Crystal record: Sr4BiTe2Br (I4/mmm)

The starting structure is a calculated one from the Alexandria database (agm004850438).

The geometry is from HSE06 (our DFT code, 420 eV cutoff) under symmetry constraints. Single-point runs followed with the hybrid HISS+SOC (our DFT code). Values from r2SCAN (our DFT code) and the machine-learned potential MACE-MPA-0+D3(BJ) follow a separate relaxation.

Computing times, on virtual CPUs of a shared AMD EPYC server
Method | k-points | One run
HSE06 (our DFT code) | 5×5×5 | 25 s on 6 CPUs
HSE06 (VASP) | 5×5×5 | not given
r2SCAN (our DFT code) | 5×5×5 | 62 s on 1 CPU
r2SCAN+D3(BJ)-ATM (our DFT code) | 5×5×5 | 33 s on 1 CPU
HISS+SOC (our DFT code) | 3×3×3 | 2.4 min on 4 CPUs
MACE-MPA-0+D3(BJ) | n/a | under 1 s on 1 CPU
One run is the wall time to compute the 8-atom cell from scratch, at fixed geometry with those k-points, plus any analysis of its bands, orbitals and charges, which differs between methods.

The formation energy's elemental references include the Br2 molecule. HISS is a doubly range-separated hybrid on PBE, with exact exchange only at middle range.

The crystal is tetragonal, I4/mmm (No. 139), with a = 6.666 Å, c = 13.507 Å. Its sites are Br 2b (0, 0, 1/2); Sr 4c (0, 1/2, 0), 4e (0, 0, 0.2413); Te 4d (0, 1/2, 1/4); Bi 2a (0, 0, 0).

Property | Method and value
Band gap (eV) | HSE06 gives 1.65, r2SCAN gives 1.36, HISS+SOC gives 1.36
Formation energy (eV/atom) | HSE06 gives −1.757, r2SCAN gives −1.859, MACE-MPA-0+D3(BJ) gives −1.644
Volume per atom (Å³) | HSE06 gives 37.51, r2SCAN gives 37.54, MACE-MPA-0+D3(BJ) gives 36.20
Bulk modulus (GPa) | MACE-MPA-0+D3(BJ) gives 36
Harmonic-mean hole mass (m_e) | r2SCAN gives 0.46
Shear modulus (GPa) | MACE-MPA-0+D3(BJ) gives 20
Debye temperature from elasticity (K) | MACE-MPA-0+D3(BJ) gives 199

In HSE06 the gap is nearly direct; the conduction edge is mainly Sr d. PBEsol in our DFT code disagrees on the band gap, giving 0.86 eV.

At 0 K, PBEsol in our DFT code finds no imaginary vibration at the zone centre.